Computed properties of Cd4CuO5 (I4/m)

Cd4CuO5 was derived from Cd4ZnO5 (I4) by replacing Zn by Cu.

r2SCAN: meta-GGA DFT (VASP), gave the structure
PBEsol: plane-wave DFT (VASP), relaxed for itself
MACE-MPA-0: machine-learned potential, relaxed for itself

Computing times, on virtual CPUs of a shared Intel Xeon server
Method | k-points | One run
r2SCAN (VASP) | 7×7×7 | not given
r2SCAN (GPAW) | 7×7×7 | 9.2 min on 8 CPUs
PBEsol (VASP) | 7×7×7 | not given
SCAN+rVV10 (VASP) | 7×7×7 | not given
HSE06 (VASP) | 4×4×4 | not given
MACE-MPA-0 | n/a | under 1 s on 1 CPU
One run is the wall time to compute the 10-atom cell from scratch, at fixed geometry with those k-points, plus any analysis of its bands, orbitals and charges, which differs between methods.

A machine-learned potential finds that this structure, once disturbed, distorts and gains at least 23 meV per atom. r2SCAN often misses the gap of magnetic compounds like this one. The density of states is a broadened average over interpolated bands, and can be 20% or more from the value at the Fermi level itself. The spins were started parallel, and another order may lie lower.

data_Cd4CuO5
_symmetry_space_group_name_H-M 'I4/m'
_symmetry_Int_Tables_number 87
_cell_length_a 7.221
_cell_length_b 7.221
_cell_length_c 4.787
_cell_angle_alpha 90
_cell_angle_beta 90
_cell_angle_gamma 90
loop_
_atom_site_label
_atom_site_fract_x
_atom_site_fract_y
_atom_site_fract_z
O1 0 0 0
O2 0.4159 0.2234 0
Cu1 0 0 0.5
Cd1 0.0975 0.2958 0

Formation energy (eV/atom): r2SCAN gives −1.088, PBEsol gives −0.907, MACE-MPA-0 gives −0.989
Spin moment per atom (μB): r2SCAN gives 0.10, PBEsol gives 0.11
Volume per atom (Å³): r2SCAN gives 12.48, PBEsol gives 12.32, MACE-MPA-0 gives 12.87
Bulk modulus (GPa): MACE-MPA-0 gives 128
Density of states at E_F (states/eV per atom): r2SCAN gives 0.10, PBEsol gives 0.27

It has no band gap in r2SCAN, and the states at the Fermi level are mainly Cu d and O p.

At 0 K, MACE-MPA-0 finds it unstable, with imaginary vibration in a supercell of 80 atoms (down to 177i cm⁻¹).